Tetragonal Ca5Mg4Al from first principles

The starting structure is a calculated one from the Alexandria database (agm003649232).

Our DFT code relaxed the cell in r2SCAN, with our DFT code's soft PAW datasets, plane waves to 500 eV, Gaussian smearing of 0.1 eV. That geometry also served for the hybrid HSE06 (our DFT code). A copy was also relaxed with PBEsol (our DFT code) and the machine-learned potential PET-OMat-S.

Computing times, on virtual CPUs of a shared AMD EPYC server
Method | k-points | One run
r2SCAN (our DFT code) | 8×8×2 | 46 s on 1 CPU
r2SCAN (VASP) | 8×8×2 | not given
PBEsol (our DFT code) | 8×8×2 | 29 s on 1 CPU
r2SCAN (our DFT code, second run) | 8×8×2 | 30 s on 1 CPU
TM (VASP) | 8×8×2 | not given
MS0 (VASP) | 8×8×2 | not given
HSE06 (our DFT code) | 8×8×2 | 58 s on 6 CPUs
PET-OMat-S | n/a | 1.1 s on 1 CPU
One run is the wall time to compute the 10-atom cell from scratch, at fixed geometry with those k-points, plus any analysis of its bands, orbitals and charges, which differs between methods.

HSE06 tends to make a metal's bands too wide and its moments too large, so a GGA is often nearer to measurement. The density of states is a broadened average over interpolated bands, and can be 20% or more from the value at the Fermi level itself.

The crystal is tetragonal (P4/mmm). Its primitive cell in POSCAR format:
Ca5Mg4Al
1.0
3.901 0 0
0 3.901 0
0 0 19.7366
Mg Al Ca
4 1 5
Direct
0.5 0.5 0.1028
0.5 0.5 0.8972
0.5 0.5 0.3098
0.5 0.5 0.6902
0.5 0.5 0.5
0 0 0
0 0 0.2064
0 0 0.7936
0 0 0.4112
0 0 0.5888

At 0 K, PBEsol finds no imaginary vibration at the zone centre.

Property | Method and value
Formation energy (eV/atom) | r2SCAN gives −0.106, PBEsol gives −0.112, PET-OMat-S gives −0.100
Volume per atom (Å³) | r2SCAN gives 30.04, PBEsol gives 28.99, PET-OMat-S gives 29.92
Bulk modulus (GPa) | PBEsol gives 29, PET-OMat-S gives 26
Density of states at E_F (states/eV per atom) | r2SCAN gives 0.72, HSE06 gives 0.63, PBEsol gives 0.79
Highest phonon at Γ (cm⁻¹) | PBEsol gives 215, PET-OMat-S gives 207

It has no band gap in r2SCAN, and the states at the Fermi level are mainly Mg p and Ca d. It has none in HSE06 either.